Trigonal GaBNAs from first principles

GaBNAs was built from GaAlNP (P3m1; itself made from AlN by substitution) by replacing P by As, then replacing Al by B.

Method
The geometry is from PBEsol (420 eV cutoff) under symmetry constraints. Single-point runs followed with the hybrid HSE06. Values from the machine-learned potential SevenNet-l3i5 follow a separate relaxation.

Computing times, on virtual CPUs of a shared Intel Xeon (Granite Rapids) server
Method | k-points | One run
PBEsol | 13×13×7 | 37 s on 1 CPU
r2SCAN | 13×13×7 | 23 s on 1 CPU
HSE06 | 7×7×4 | 1.9 min on 1 CPU
SevenNet-l3i5 | n/a | under 1 s on 1 CPU
One run is the wall time to compute the 4-atom cell from scratch, at fixed geometry with those k-points, plus any analysis of its bands, orbitals and charges, which differs between methods.

Structure
The crystal is trigonal (P3m1). Its primitive cell in extended XYZ format, in Å:
4
Lattice="1.6345 -2.831 0 1.6345 2.831 0 0 0 5.4771" pbc="T T T"
N 1.634 -0.944 1.862
B 1.634 -0.944 0.293
As 0 0 4.959
Ga 0 0 2.527

Ga has 1 As at 2.43 and 3 N at 2.00 Å; B has 3 As at 2.05 and 1 N at 1.57 Å.

Properties
Property | Method and value
Band gap (eV) | PBEsol gives 0.00, HSE06 gives 0.39
Formation energy (eV/atom) | PBEsol gives −0.276, SevenNet-l3i5 gives −0.188
Volume per atom (Å³) | PBEsol gives 12.67, SevenNet-l3i5 gives 13.09
Bulk modulus (GPa) | SevenNet-l3i5 gives 88

It has no band gap in PBEsol.

Stability
At 0 K, SevenNet-l3i5 finds no imaginary vibration in a supercell of 16 atoms.